Relaxed structures: La2BiO2

In La2BiO2, one La atom in 10 was replaced by Ba or Nd. All runs used one cell of 25 atoms, in which the atoms and the lattice relaxed.

Ba substituting for La in La2BiO2 (I4/mmm), 1 in 10, relaxed in PBEsol (VASP):
{"group": "I4", "cell": {"a": 9.052, "c": 14.434}, "sites": [["Ba", "2a", 0, 0, 0.0474], ["Bi", "2a", 0, 0, 0.4005], ["Bi", "8c", 0.0975, 0.6655, 0.8988], ["La", "2a", 0, 0, 0.7358], ["La", "8c", 0.0978, 0.7029, 0.2318], ["La", "8c", 0.1004, 0.7012, 0.5688], ["O", "4b", 0, 0.5, 0.1488], ["O", "8c", 0.0968, 0.1984, 0.653], ["O", "8c", 0.104, 0.2069, 0.1523]]}

Nd substituting for La in La2BiO2 (I4/mmm), 1 in 10, spin-polarized, relaxed in PBEsol (VASP):
{"group": "I4", "cell": {"a": 8.992, "c": 13.988}, "sites": [["Bi", "2a", 0, 0, 0.4002], ["Bi", "8c", 0.0985, 0.7079, 0.9012], ["La", "2a", 0, 0, 0.7353], ["La", "8c", 0.1001, 0.7004, 0.2362], ["La", "8c", 0.1008, 0.6994, 0.563], ["Nd", "2a", 0, 0, 0.0673], ["O", "4b", 0, 0.5, 0.1502], ["O", "8c", 0.0991, 0.1985, 0.1496], ["O", "8c", 0.1006, 0.2006, 0.6491]]}
